Relaxed structures: TaNbCo5Ni

One point defect at a time was put into TaNbCo5Ni: Co vacancy (next to 8 Co and 4 Nb); Nb-on-Co antisite (next to 6 Co, 2 Nb, 2 Ni and 2 Ta); Ni vacancy. The perfect cell has 32 atoms. Its lattice was held, and the atoms relaxed.

A neutral Co vacancy (next to 8 Co and 4 Nb) in TaNbCo5Ni (P4/mmm), 32-atom cell, spin-polarized, relaxed in r2SCAN:
{"group": "I4/mmm", "cell": {"a": 7.261, "c": 14.229}, "sites": [["Co", "2a", 0, 0, 0], ["Co", "4c", 0, 0.5, 0], ["Co", "16n", 0, 0.2492, 0.3742], ["Co", "16n", 0, 0.25, 0.1254], ["Nb", "8h", 0.2489, 0.2489, 0.5], ["Ni", "4d", 0, 0.5, 0.25], ["Ni", "4e", 0, 0, 0.2501], ["Ta", "8f", 0.25, 0.25, 0.25]]}

A neutral Co vacancy (next to 8 Co and 4 Nb) in TaNbCo5Ni (P4/mmm), 32-atom cell, spin-polarized, relaxed in PBEsol:
{"group": "I4/mmm", "cell": {"a": 7.234, "c": 14.19}, "sites": [["Co", "2a", 0, 0, 0], ["Co", "4c", 0, 0.5, 0], ["Co", "16n", 0, 0.2496, 0.3738], ["Co", "16n", 0, 0.2497, 0.1238], ["Nb", "8h", 0.2441, 0.2441, 0.5], ["Ni", "4d", 0, 0.5, 0.25], ["Ni", "4e", 0, 0, 0.2503], ["Ta", "8f", 0.25, 0.25, 0.25]]}

A neutral Nb-on-Co antisite (next to 6 Co, 2 Nb, 2 Ni and 2 Ta) in TaNbCo5Ni (P4/mmm), 32-atom cell, spin-polarized, relaxed in r2SCAN:
32
Lattice="0 7.2609 0 -7.2609 0 0 3.6304 3.6304 7.1145" pbc="T T T"
Nb -5.446 7.261 1.735
Co -3.553 1.827 1.801
Co -0.077 1.827 1.801
Co -5.446 3.63 1.789
Co -1.815 3.63 1.793
Co -3.553 5.434 1.801
Co -0.077 5.434 1.801
Co -1.815 7.261 1.798
Ni -1.815 1.842 3.597
Ta -3.628 3.63 3.571
Ta -0.002 3.63 3.571
Ni -1.815 5.418 3.597
Ni 1.815 5.44 3.599
Ta -3.549 7.261 3.65
Ta -0.081 7.261 3.65
Ni 1.815 9.082 3.599
Co 1.815 3.63 5.313
Co -3.636 5.447 5.327
Co 0.006 5.447 5.327
Co -1.815 7.261 5.34
Co 1.815 7.261 5.302
Co -3.636 9.075 5.327
Co 0.006 9.075 5.327
Co -1.815 3.63 5.36
Nb 0.111 3.63 7.016
Nb 3.519 3.63 7.016
Co -1.815 5.458 7.054
Co 1.815 5.472 7.081
Nb 0.005 7.261 7.108
Nb 3.626 7.261 7.108
Co -1.815 9.064 7.054
Co 1.815 9.05 7.081

A neutral Nb-on-Co antisite (next to 6 Co, 2 Nb, 2 Ni and 2 Ta) in TaNbCo5Ni (P4/mmm), 32-atom cell, spin-polarized, relaxed in PBEsol:
32
Lattice="0 7.2336 0 -7.2336 0 0 3.6168 3.6168 7.095" pbc="T T T"
Nb -3.619 3.617 0.012
Nb 0.002 3.617 0.012
Nb -5.425 7.234 1.736
Co -3.562 1.812 1.781
Co -0.055 1.812 1.781
Co -5.425 3.617 1.776
Co -1.808 3.617 1.778
Co -3.562 5.422 1.781
Co -0.055 5.422 1.781
Co -1.808 7.234 1.775
Ta -3.619 3.617 3.543
Ta 0.002 3.617 3.543
Ni -1.808 1.841 3.559
Ni -1.808 5.393 3.559
Ni 1.808 5.419 3.592
Ta -3.525 7.234 3.622
Ta -0.092 7.234 3.622
Ni 1.808 9.048 3.592
Co -1.808 3.617 5.345
Co 1.808 3.617 5.308
Co -3.615 5.43 5.324
Co -0.002 5.43 5.324
Co -1.808 7.234 5.335
Co 1.808 7.234 5.299
Co -3.615 9.037 5.324
Co -0.002 9.037 5.324
Nb 0.104 3.617 7.013
Nb 3.513 3.617 7.013
Co -1.808 5.432 7.045
Co -1.808 9.035 7.045
Co 1.808 5.453 7.084
Co 1.808 9.015 7.084

A neutral Ni vacancy in TaNbCo5Ni (P4/mmm), 32-atom cell, relaxed in r2SCAN:
{"group": "I4/mmm", "cell": {"a": 7.261, "c": 14.229}, "sites": [["Co", "4d", 0, 0.5, 0.25], ["Co", "4e", 0, 0, 0.2502], ["Co", "16n", 0, 0.2498, 0.1236], ["Co", "16n", 0, 0.25, 0.3739], ["Nb", "8f", 0.25, 0.25, 0.25], ["Ni", "2a", 0, 0, 0], ["Ni", "4c", 0, 0.5, 0], ["Ta", "8h", 0.2413, 0.2413, 0.5]]}

A neutral Ni vacancy in TaNbCo5Ni (P4/mmm), 32-atom cell, relaxed in PBEsol:
{"group": "I4/mmm", "cell": {"a": 7.234, "c": 14.19}, "sites": [["Co", "4d", 0, 0.5, 0.25], ["Co", "4e", 0, 0, 0.2501], ["Co", "16n", 0, 0.2496, 0.3738], ["Co", "16n", 0, 0.2497, 0.1236], ["Nb", "8f", 0.25, 0.25, 0.25], ["Ni", "2a", 0, 0, 0], ["Ni", "4c", 0, 0.5, 0], ["Ta", "8h", 0.2413, 0.2413, 0.5]]}
